Crystal record: Sr2RuInO6 (Fm-3m)

Sr2RuInO6 was built from Sr2RuAlO6 (Fm-3m) by replacing Al by In.

Method
The geometry is from r2SCAN (our DFT code, 500 eV cutoff) under symmetry constraints. Values from the hybrid HSE06 (our DFT code) and PBEsol (our DFT code) follow a separate relaxation.

Computing times, on virtual CPUs of a shared AMD EPYC server
Method | k-points | One run
r2SCAN (our DFT code) | 7×7×7 | 68 s on 1 CPU
PBEsol (our DFT code) | 7×7×7 | 34 s on 1 CPU
r2SCAN (our DFT code, second run) | 7×7×7 | 29 s on 1 CPU
SCAN+rVV10 (VASP) | 7×7×7 | not given
HSE06 (our DFT code) | 3×3×3 | 40 s on 1 CPU
HSE12s (our DFT code) | 3×3×3 | 46 s on 1 CPU
One run is the wall time to compute the 10-atom cell from scratch, at fixed geometry with those k-points, plus any analysis of its bands, orbitals and charges, which differs between methods. Semilocal runs correct the energies, forces and stresses of HSE06 (our DFT code) and HSE12s (our DFT code) for a coarse k-mesh, and a single run's time leaves them out.

A machine-learned potential finds that this structure, once disturbed, distorts and gains at least 43 meV per atom. The HSE06 k-mesh is coarse, which can put its gap about 0.05 eV off. Bulk Sr2RuInO6 was computed with parallel spins. At its relaxed geometry under PBEsol, the lower of two antiparallel starts ends about 75 meV per magnetic atom lower, so the moment, gap and stability given are not the ground state's. A review of the runs doubts the band gap and spin moment per atom from PBEsol (CP2K), as a missing or small moment may come from starting with too little spin, or none.

Structure
data_Sr2RuInO6
_symmetry_space_group_name_H-M 'Fm-3m'
_symmetry_Int_Tables_number 225
_cell_length_a 8.074
_cell_length_b 8.074
_cell_length_c 8.074
_cell_angle_alpha 90
_cell_angle_beta 90
_cell_angle_gamma 90
loop_
_atom_site_label
_atom_site_fract_x
_atom_site_fract_y
_atom_site_fract_z
O1 0 0 0.2604
In1 0 0 0
Sr1 0.25 0.25 0.25
Ru1 0 0 0.5

Properties
Band gap (eV): r2SCAN gives 1.08, HSE06 gives 2.40, PBEsol gives 0.24
Formation energy (eV/atom): r2SCAN gives −2.185, HSE06 gives −1.979, PBEsol gives −1.970
Spin moment per atom (μB): r2SCAN gives 0.30, HSE06 gives 0.30, PBEsol gives 0.30
Volume per atom (Å³): r2SCAN gives 13.16, HSE06 gives 13.05, PBEsol gives 13.04

In r2SCAN the valence edge is mainly O p and Ru d; the conduction edge is mainly Ru d and O p. Local-orbital PBEsol in the program CP2K disagrees on the spin moment per atom, giving 0.00 μB. PBEsol+DMFT in the program w2dynamics has no result, as its self-consistent loop didn't settle.

Stability
At 0 K, r2SCAN finds it unstable in this magnetic order.